Relaxed structures: Ti2CuAl2

In Ti2CuAl2, a fraction x of the Al atoms was replaced by Pt. Every composition used one cell of 10 atoms with 4 of these sites, and the atoms and the lattice relaxed.

Ti2CuAl2 (Fmm2), relaxed in PBEsol (VASP):
{"group": "Fmm2", "cell": {"a": 4.004, "b": 4.005, "c": 18.394}, "sites": [["Al", "4a", 0, 0, 0.0028], ["Al", "4a", 0, 0, 0.789], ["Cu", "4a", 0, 0, 0.2052], ["Ti", "4a", 0, 0, 0.395], ["Ti", "4a", 0, 0, 0.6079]]}

Ti2CuPt2 (Fmm2), relaxed in PBEsol (VASP):
{"group": "Fmm2", "cell": {"a": 3.932, "b": 3.933, "c": 18.597}, "sites": [["Cu", "4a", 0, 0, 0.7985], ["Pt", "4a", 0, 0, 0.203], ["Pt", "4a", 0, 0, 0.9992], ["Ti", "4a", 0, 0, 0.3963], ["Ti", "4a", 0, 0, 0.603]]}
